Relaxed structures: HgIn2PbCl4

In HgIn2PbCl4, a fraction x of the Cl atoms was replaced by I. Every composition used one cell of 8 atoms with 4 of these sites, and the atoms and the lattice relaxed.

HgIn2PbCl4 (C2/m), relaxed in PBEsol (GPAW):
{"group": "C2/m", "cell": {"a": 12.707, "b": 4.321, "c": 8.848, "beta": 112.54}, "sites": [["Cl", "4i", 0.1288, 0.5, 0.9401], ["Cl", "4i", 0.1638, 0, 0.3285], ["Hg", "2d", 0, 0.5, 0.5], ["In", "4i", 0.1841, 0, 0.6919], ["Pb", "2a", 0, 0, 0]]}

HgIn2PbICl3 (Cm), relaxed in PBEsol (GPAW):
{"group": "Cm", "cell": {"a": 12.58, "b": 4.332, "c": 9.339, "beta": 111.35}, "sites": [["Cl", "2a", 0.1274, 0.5, 0.9461], ["Cl", "2a", 0.1693, 0, 0.3213], ["Cl", "2a", 0.3648, 0, 0.0565], ["Hg", "2a", 0.0068, 0.5, 0.4847], ["I", "2a", 0.3448, 0.5, 0.6673], ["In", "2a", 0.1655, 0, 0.7116], ["In", "2a", 0.3184, 0.5, 0.294], ["Pb", "2a", 0.0029, 0, 0.0186]]}

HgIn2PbI2Cl2 (Cm), relaxed in PBEsol (GPAW):
{"group": "Cm", "cell": {"a": 12.833, "b": 4.466, "c": 9.675, "beta": 112.88}, "sites": [["Cl", "2a", 0.1148, 0.5, 0.9093], ["Cl", "2a", 0.1698, 0, 0.3178], ["Hg", "2a", 0.0068, 0.5, 0.49], ["I", "2a", 0.3372, 0.5, 0.6721], ["I", "2a", 0.364, 0, 0.066], ["In", "2a", 0.1624, 0, 0.7048], ["In", "2a", 0.3242, 0.5, 0.3299], ["Pb", "2a", 0.0208, 0, 0.0102]]}

HgIn2PbI3Cl (Cm), relaxed in PBEsol (GPAW):
{"group": "Cm", "cell": {"a": 12.717, "b": 4.506, "c": 9.896, "beta": 110.02}, "sites": [["Cl", "2a", 0.3915, 0, 0.1005], ["Hg", "2a", 0.4877, 0, 0.4979], ["I", "2a", 0.1431, 0.5, 0.9371], ["I", "2a", 0.1611, 0, 0.3265], ["I", "2a", 0.3401, 0.5, 0.6723], ["In", "2a", 0.1498, 0, 0.6642], ["In", "2a", 0.3375, 0.5, 0.2952], ["Pb", "2a", 0.4891, 0.5, 0.0063]]}

HgIn2PbI4 (C2/m), relaxed in PBEsol (GPAW):
{"group": "C2/m", "cell": {"a": 13.303, "b": 4.646, "c": 9.979, "beta": 111.11}, "sites": [["Hg", "2d", 0, 0.5, 0.5], ["I", "4i", 0.1246, 0.5, 0.9069], ["I", "4i", 0.1665, 0, 0.3246], ["In", "4i", 0.1559, 0, 0.6634], ["Pb", "2a", 0, 0, 0]]}
